Crystal record: Hf2WSe2Te4 (P3m1)

Hf2WSe2Te4 was derived from Hf2NbSe2Te4 (P3m1; itself made from HfTe2 by substitution) by replacing Nb by W.

We optimised the atoms and lattice with plane-wave r2SCAN+rVV10 in our DFT code, keeping the symmetry. For comparison we relaxed it with rVV10 (our DFT code).

Computing times, on virtual CPUs of a shared AMD EPYC server
Method | k-points | One run
r2SCAN+rVV10 (our DFT code) | 9×9×2 | 73 s on 1 CPU
rVV10 (our DFT code) | 9×9×2 | 58 s on 1 CPU
v2-sregTM (VASP) | 9×9×2 | not given
r2SCAN (VASP) | 9×9×2 | not given
HSE06 (our DFT code) | 9×9×2 | 74 s on 8 CPUs
One run is the wall time to compute the 9-atom cell from scratch, at fixed geometry with those k-points, plus any analysis of its bands, orbitals and charges, which differs between methods.

A machine-learned potential finds that this structure, once disturbed, distorts and gains at least 60 meV per atom. The density of states is a broadened average over interpolated bands, and can be 20% or more from the value at the Fermi level itself.

The crystal is trigonal (P3m1). Its primitive cell in POSCAR format:
Hf2WSe2Te4
1.0
1.875 3.2475 0
1.875 -3.2475 0
0 0 -19.8895
Se W Te Hf
2 1 4 2
Direct
0.6667 0.3333 0.2574
0.3333 0.6667 0.4146
0 0 0.6602
0.3333 0.6667 0.0968
0.6667 0.3333 0.5742
0.3333 0.6667 0.746
0.6667 0.3333 0.911
0 0 0.004
0 0 0.3358

Formation energy (eV/atom): r2SCAN+rVV10 gives −0.764, rVV10 gives −0.582
Volume per atom (Å³): r2SCAN+rVV10 gives 26.91, rVV10 gives 27.65
Bulk modulus (GPa): rVV10 gives 34
Density of states at E_F (states/eV per atom): r2SCAN+rVV10 gives 0.26, rVV10 gives 0.31
Shear modulus (GPa): rVV10 gives 23
Highest phonon at Γ (cm⁻¹): r2SCAN+rVV10 gives 229, rVV10 gives 213

It has no band gap in r2SCAN+rVV10, and the states at the Fermi level are mainly Hf d, W d and Te p. It has none in HSE06 either.

At 0 K, r2SCAN+rVV10 finds no imaginary vibration at the zone centre.